BaMg4Ga2Si (P4/mmm)

This crystal was built from BaMg4Ge2Si (P4/mmm) by replacing Ge by Ga.

Structure relaxed by r2SCAN in our DFT code. Relaxed separately: the hybrid HSE06 (our DFT code), PBEsol (our DFT code) and the machine-learned potential PET-MAD-S 1.6.

Computing times, on virtual CPUs of a shared AMD EPYC server
Method | k-points | One run
r2SCAN (our DFT code) | 8×8×4 | 50 s on 1 CPU
PBEsol (our DFT code) | 8×8×4 | 34 s on 1 CPU
SCAN+rVV10 (VASP) | 8×8×4 | not given
r2SCAN+SOC (our DFT code) | 8×8×4 | 54 s on 2 CPUs
HSE06 (our DFT code) | 7×7×3 | 32 s on 4 CPUs
HSE12 (our DFT code) | 7×7×3 | 38 s on 4 CPUs
PET-MAD-S 1.6 | n/a | under 1 s on 1 CPU
One run is the wall time to compute the 8-atom cell from scratch, at fixed geometry with those k-points, plus any analysis of its bands, orbitals and charges, which differs between methods.

HSE06 tends to make a metal's bands too wide and its moments too large, so a GGA is often nearer to measurement. The density of states is a broadened average over interpolated bands, and can be 20% or more from the value at the Fermi level itself.

The crystal is tetragonal (P4/mmm). Its primitive cell in fractional coordinates:
a, b, c = 4.609, 4.609, 9.008 Å; α, β, γ = 90°, 90°, 90°
Mg 0 0.5 0.324
Mg 0 0.5 0.676
Mg 0.5 0 0.324
Mg 0.5 0 0.676
Si 0 0 0.5
Ga 0.5 0.5 0.139
Ga 0.5 0.5 0.861
Ba 0 0 0

Formation energy (eV/atom): r2SCAN gives −0.308, HSE06 gives −0.284, PBEsol gives −0.277, PET-MAD-S 1.6 gives −0.309
Volume per atom (Å³): r2SCAN gives 23.92, HSE06 gives 24.08, PBEsol gives 23.43, PET-MAD-S 1.6 gives 23.96
Bulk modulus (GPa): HSE06 gives 45, PBEsol gives 46, PET-MAD-S 1.6 gives 46
Density of states at E_F (states/eV per atom): r2SCAN gives 0.33, HSE06 gives 0.29, PBEsol gives 0.34
Shear modulus (GPa): HSE06 gives 35, PBEsol gives 34, PET-MAD-S 1.6 gives 31
Debye temperature from elasticity (K): HSE06 gives 363, PBEsol gives 354, PET-MAD-S 1.6 gives 343
Highest phonon at Γ (cm⁻¹): r2SCAN gives 282, HSE06 gives 284, PBEsol gives 282, PET-MAD-S 1.6 gives 279

It has no band gap in r2SCAN, and the states at the Fermi level are mainly Ga p. It has none in HSE06 or HSE12 either.

At 0 K, r2SCAN finds no imaginary vibration at the zone centre.